Relaxed structures: IrSn2

Superlattices of IrSn2 and IrPb2 were built with (001) interfaces. Each has n planes of Sn and then n of Pb, and n was varied. Each stands free: its atoms and lattice relaxed, so the two kinds of layer share one in-plane lattice. The two pure crystals are given unstrained, in the same structure.

IrSn2 (Fm-3m), relaxed in r2SCAN (VASP):
{"group": "Fm-3m", "cell": {"a": 6.374}, "sites": [["Ir", "4a", 0, 0, 0], ["Sn", "8c", 0.25, 0.25, 0.25]]}

IrSn2 (Fm-3m), relaxed in LDA (GPAW):
{"group": "Fm-3m", "cell": {"a": 6.291}, "sites": [["Ir", "4a", 0, 0, 0], ["Sn", "8c", 0.25, 0.25, 0.25]]}

IrSn2 (Fm-3m), relaxed in rSCAN (VASP):
{"group": "Fm-3m", "cell": {"a": 6.363}, "sites": [["Ir", "4a", 0, 0, 0], ["Sn", "8c", 0.25, 0.25, 0.25]]}

IrSn2 (Fm-3m), relaxed in mBEEF (VASP):
{"group": "Fm-3m", "cell": {"a": 6.321}, "sites": [["Ir", "4a", 0, 0, 0], ["Sn", "8c", 0.25, 0.25, 0.25]]}

IrSnPb (P4/nmm), 1 + 1 superlattice, relaxed in PBEsol (VASP):
{"group": "P4/nmm", "origin": 2, "cell": {"a": 4.575, "c": 6.504}, "sites": [["Ir", "2c", 0.25, 0.25, 0.2759], ["Pb", "2a", 0.25, 0.75, 0], ["Sn", "2b", 0.25, 0.75, 0.5]]}

IrSnPb (P4/nmm), 1 + 1 superlattice, relaxed in LDA (GPAW):
{"group": "P4/nmm", "origin": 2, "cell": {"a": 4.526, "c": 6.444}, "sites": [["Ir", "2c", 0.25, 0.25, 0.2753], ["Pb", "2a", 0.25, 0.75, 0], ["Sn", "2b", 0.25, 0.75, 0.5]]}

IrSnPb (P4/nmm), 1 + 1 superlattice, relaxed in rSCAN (VASP):
{"group": "P4/nmm", "origin": 2, "cell": {"a": 4.588, "c": 6.538}, "sites": [["Ir", "2c", 0.25, 0.25, 0.2774], ["Pb", "2a", 0.25, 0.75, 0], ["Sn", "2b", 0.25, 0.75, 0.5]]}

IrSnPb (P4/nmm), 1 + 1 superlattice, relaxed in mBEEF (VASP):
{"group": "P4/nmm", "origin": 2, "cell": {"a": 4.554, "c": 6.48}, "sites": [["Ir", "2c", 0.25, 0.25, 0.2738], ["Pb", "2a", 0.25, 0.75, 0], ["Sn", "2b", 0.25, 0.75, 0.5]]}

IrSnPb (P4/mmm), 2 + 2 superlattice, relaxed in PBEsol (VASP):
{"group": "P4/mmm", "cell": {"a": 4.577, "c": 12.963}, "sites": [["Ir", "1c", 0.5, 0.5, 0], ["Ir", "1d", 0.5, 0.5, 0.5], ["Ir", "2g", 0, 0, 0.2671], ["Pb", "4i", 0, 0.5, 0.1301], ["Sn", "4i", 0, 0.5, 0.3804]]}

IrSnPb (P4/mmm), 2 + 2 superlattice, relaxed in rSCAN (VASP):
{"group": "P4/mmm", "cell": {"a": 4.593, "c": 13.006}, "sites": [["Ir", "1c", 0.5, 0.5, 0], ["Ir", "1d", 0.5, 0.5, 0.5], ["Ir", "2g", 0, 0, 0.2687], ["Pb", "4i", 0, 0.5, 0.1303], ["Sn", "4i", 0, 0.5, 0.3809]]}

IrSnPb (P4/mmm), 2 + 2 superlattice, relaxed in mBEEF (VASP):
{"group": "P4/mmm", "cell": {"a": 4.556, "c": 12.891}, "sites": [["Ir", "1c", 0.5, 0.5, 0], ["Ir", "1d", 0.5, 0.5, 0.5], ["Ir", "2g", 0, 0, 0.2659], ["Pb", "4i", 0, 0.5, 0.1299], ["Sn", "4i", 0, 0.5, 0.3796]]}

IrPb2 (Fm-3m), relaxed in PBEsol (VASP):
{"group": "Fm-3m", "cell": {"a": 6.593}, "sites": [["Ir", "4a", 0, 0, 0], ["Pb", "8c", 0.25, 0.25, 0.25]]}

IrPb2 (Fm-3m), relaxed in rSCAN (VASP):
{"group": "Fm-3m", "cell": {"a": 6.621}, "sites": [["Ir", "4a", 0, 0, 0], ["Pb", "8c", 0.25, 0.25, 0.25]]}

IrPb2 (Fm-3m), relaxed in mBEEF (VASP):
{"group": "Fm-3m", "cell": {"a": 6.57}, "sites": [["Ir", "4a", 0, 0, 0], ["Pb", "8c", 0.25, 0.25, 0.25]]}
